Trigonal Ca4NiSe5 from first principles

Ca4NiSe5 was derived from Ca4MgSe5 (R-3m) by replacing Mg by Ni.

How was it computed?
r2SCAN: meta-GGA DFT (VASP), gave the structure
HSE06: hybrid DFT (VASP), at the r2SCAN geometry
PBEsol: plane-wave DFT (VASP), relaxed for itself
MACE-MPA-0: machine-learned potential, relaxed for itself

Computing times, on virtual CPUs of a shared Intel Xeon server
Method | k-points | One run
r2SCAN (VASP) | 10×10×10 | not given
PBEsol (VASP) | 10×10×10 | not given
HSE06 (VASP) | 5×5×5 | not given
MACE-MPA-0 | n/a | under 1 s on 1 CPU
PBEsol+DMFT (w2dynamics) | 10×10×10 | 19 min on 8 CPUs
One run is the wall time to compute the 10-atom cell from scratch, at fixed geometry with those k-points, plus any analysis of its bands, orbitals and charges, which differs between methods. DMFT's k-points and times are for primitive cells, which can have fewer atoms, and one run covers its bands and all the iterations of its loop.

The spins were started parallel, and another order may lie lower.

Where are the atoms?
The crystal is trigonal (R-3m). Its primitive cell in fractional coordinates:
a, b, c = 4.089, 4.089, 16.771 Å; α, β, γ = 90°, 97°, 120°
Ni 0 0 0
Ca 0.4035 0.2018 0.6053
Ca 0.5965 0.7982 0.3947
Ca 0.7894 0.3947 0.1841
Ca 0.2106 0.6053 0.8159
Se 0 0.5 0.5
Se 0.193 0.0965 0.2894
Se 0.807 0.9035 0.7106
Se 0.6147 0.3074 0.9221
Se 0.3853 0.6926 0.0779

Ca has 6 Se at 2.94 to 2.95 Å; Ni has 6 Se at 2.69 Å.

What is known of its stability?
At 0 K, MACE-MPA-0 finds no imaginary vibration in a supercell of 40 atoms.

What does the calculation predict?
Property | r2SCAN | HSE06 | PBEsol | MACE-MPA-0
Band gap (eV) | 1.25 | 2.22 | 0.46 | n/a
Formation energy (eV/atom) | −1.845 | n/a | −1.567 | −1.553
Spin moment per atom (μB) | 0.20 | 0.20 | 0.20 | n/a
Volume per atom (Å³) | 24.04 | n/a | 23.02 | 24.17
Bulk modulus (GPa) | n/a | n/a | n/a | 51
Harmonic-mean electron mass (m_e) | 1.905 | n/a | 1.666 | n/a

In r2SCAN the valence edge is mainly Se p; the conduction edge is mainly Ni d. Dynamical mean-field theory (PBEsol+DMFT in w2dynamics; U = 8.5 eV and J = 0.93 eV on Ni d; a static U of 3 eV on Se p) describes the paramagnet at 600 K. Such results depend on U and J, and a gap is typically 0.6 eV off. The paramagnet is an insulator, whose states are 31% Ni d just below the gap and 0% just above. It has a gap of about 2.8 eV and unscreened d moments of up to 1.9 μB.